Relaxed structures: PbSnPBi

In PbSnPBi, every Sn atom was replaced by Si or Ge. Each began in the structure of PbSnPBi, and the atoms and the lattice relaxed within its symmetry.

PbSnPBi (R3m), unstable to distortion according to a learned potential, relaxed in PBE (Quantum ESPRESSO):
{"group": "R3m", "cell": {"a": 4.887, "c": 20.29}, "sites": [["Bi", "3a", 0, 0, 0.1214], ["P", "3a", 0, 0, 0.6449], ["Pb", "3a", 0, 0, 0.5125], ["Sn", "3a", 0, 0, 0.9713]]}

PbGePBi (R3m), held on the lattice of PbSnPBi, relaxed in PBE (Quantum ESPRESSO):
{"group": "R3m", "cell": {"a": 4.887, "c": 20.278}, "sites": [["Bi", "3a", 0, 0, 0.1174], ["Ge", "3a", 0, 0, 0.9758], ["P", "3a", 0, 0, 0.6445], ["Pb", "3a", 0, 0, 0.5124]]}
